Relaxed structures: InAl2N3

In InAl2N3, every In atom was replaced by Sc, Ga or Y. Each began in the structure of InAl2N3, and the atoms and the lattice relaxed within its symmetry.

InAl2N3 (P-3m1), unstable to distortion according to a learned potential, relaxed in PBE+D3(BJ) (VASP):
{"group": "P-3m1", "cell": {"a": 3.495, "c": 13.304}, "sites": [["Al", "2d", "1/3", "2/3", 0.2765], ["Al", "2d", "1/3", "2/3", 0.5741], ["In", "2d", "1/3", "2/3", 0.9], ["N", "2d", "1/3", "2/3", 0.1113], ["N", "2d", "1/3", "2/3", 0.4256], ["N", "2d", "1/3", "2/3", 0.7232]]}

InAl2N3 (P-3m1), unstable to distortion according to a learned potential, relaxed in PBE+D2 (Quantum ESPRESSO):
{"group": "P-3m1", "cell": {"a": 3.482, "c": 13.576}, "sites": [["Al", "2d", "1/3", "2/3", 0.2807], ["Al", "2d", "1/3", "2/3", 0.5731], ["In", "2d", "1/3", "2/3", 0.897], ["N", "2d", "1/3", "2/3", 0.117], ["N", "2d", "1/3", "2/3", 0.4269], ["N", "2d", "1/3", "2/3", 0.7201]]}

InAl2N3 (P-3m1), unstable to distortion according to a learned potential, relaxed in LDA (CP2K):
{"group": "P-3m1", "cell": {"a": 3.474, "c": 13.177}, "sites": [["Al", "2d", "1/3", "2/3", 0.2767], ["Al", "2d", "1/3", "2/3", 0.574], ["In", "2d", "1/3", "2/3", 0.9], ["N", "2d", "1/3", "2/3", 0.112], ["N", "2d", "1/3", "2/3", 0.4257], ["N", "2d", "1/3", "2/3", 0.7229]]}

ScAl2N3 (P-3m1), relaxed in PBE+D3(BJ) (VASP):
{"group": "P-3m1", "cell": {"a": 3.479, "c": 12.576}, "sites": [["Al", "2d", "1/3", "2/3", 0.2625], ["Al", "2d", "1/3", "2/3", 0.5784], ["N", "2d", "1/3", "2/3", 0.0934], ["N", "2d", "1/3", "2/3", 0.4209], ["N", "2d", "1/3", "2/3", 0.735], ["Sc", "2d", "1/3", "2/3", 0.9076]]}

ScAl2N3 (P-3m1), relaxed in LDA (CP2K):
{"group": "P-3m1", "cell": {"a": 3.455, "c": 12.418}, "sites": [["Al", "2d", "1/3", "2/3", 0.2617], ["Al", "2d", "1/3", "2/3", 0.5786], ["N", "2d", "1/3", "2/3", 0.0926], ["N", "2d", "1/3", "2/3", 0.4207], ["N", "2d", "1/3", "2/3", 0.7355], ["Sc", "2d", "1/3", "2/3", 0.9079]]}

GaAl2N3 (P-3m1), unstable to distortion according to a learned potential, relaxed in PBE+D3(BJ) (VASP):
{"group": "P-3m1", "cell": {"a": 3.299, "c": 13.092}, "sites": [["Al", "2d", "1/3", "2/3", 0.2625], ["Al", "2d", "1/3", "2/3", 0.5788], ["Ga", "2d", "1/3", "2/3", 0.9068], ["N", "2d", "1/3", "2/3", 0.0944], ["N", "2d", "1/3", "2/3", 0.421], ["N", "2d", "1/3", "2/3", 0.7371]]}

GaAl2N3 (P-3m1), unstable to distortion according to a learned potential, relaxed in LDA (CP2K):
{"group": "P-3m1", "cell": {"a": 3.274, "c": 12.975}, "sites": [["Al", "2d", "1/3", "2/3", 0.2627], ["Al", "2d", "1/3", "2/3", 0.5788], ["Ga", "2d", "1/3", "2/3", 0.9065], ["N", "2d", "1/3", "2/3", 0.0947], ["N", "2d", "1/3", "2/3", 0.421], ["N", "2d", "1/3", "2/3", 0.737]]}

YAl2N3 (P-3m1), unstable to distortion according to a learned potential, relaxed in PBE+D3(BJ) (VASP):
{"group": "P-3m1", "cell": {"a": 3.678, "c": 12.792}, "sites": [["Al", "2d", "1/3", "2/3", 0.2735], ["Al", "2d", "1/3", "2/3", 0.5738], ["N", "2d", "1/3", "2/3", 0.1069], ["N", "2d", "1/3", "2/3", 0.4243], ["N", "2d", "1/3", "2/3", 0.7227], ["Y", "2d", "1/3", "2/3", 0.8987]]}

YAl2N3 (P-3m1), unstable to distortion according to a learned potential, relaxed in PBE+D2 (Quantum ESPRESSO):
{"group": "P-3m1", "cell": {"a": 3.658, "c": 12.949}, "sites": [["Al", "2d", "1/3", "2/3", 0.2756], ["Al", "2d", "1/3", "2/3", 0.5736], ["N", "2d", "1/3", "2/3", 0.1096], ["N", "2d", "1/3", "2/3", 0.4251], ["N", "2d", "1/3", "2/3", 0.7219], ["Y", "2d", "1/3", "2/3", 0.8976]]}

YAl2N3 (P-3m1), unstable to distortion according to a learned potential, relaxed in LDA (CP2K):
{"group": "P-3m1", "cell": {"a": 3.657, "c": 12.626}, "sites": [["Al", "2d", "1/3", "2/3", 0.2728], ["Al", "2d", "1/3", "2/3", 0.5739], ["N", "2d", "1/3", "2/3", 0.1063], ["N", "2d", "1/3", "2/3", 0.4242], ["N", "2d", "1/3", "2/3", 0.7231], ["Y", "2d", "1/3", "2/3", 0.8991]]}

YAl2N3 (P-3m1), held on the lattice of InAl2N3, relaxed in PBE+D3(BJ) (VASP):
{"group": "P-3m1", "cell": {"a": 3.495, "c": 13.308}, "sites": [["Al", "2d", "1/3", "2/3", 0.2783], ["Al", "2d", "1/3", "2/3", 0.5738], ["N", "2d", "1/3", "2/3", 0.1237], ["N", "2d", "1/3", "2/3", 0.4261], ["N", "2d", "1/3", "2/3", 0.7213], ["Y", "2d", "1/3", "2/3", 0.8973]]}

YAl2N3 (P-3m1), held on the lattice of InAl2N3, relaxed in LDA (CP2K):
{"group": "P-3m1", "cell": {"a": 3.474, "c": 13.178}, "sites": [["Al", "2d", "1/3", "2/3", 0.2783], ["Al", "2d", "1/3", "2/3", 0.5737], ["N", "2d", "1/3", "2/3", 0.1245], ["N", "2d", "1/3", "2/3", 0.4262], ["N", "2d", "1/3", "2/3", 0.7212], ["Y", "2d", "1/3", "2/3", 0.897]]}
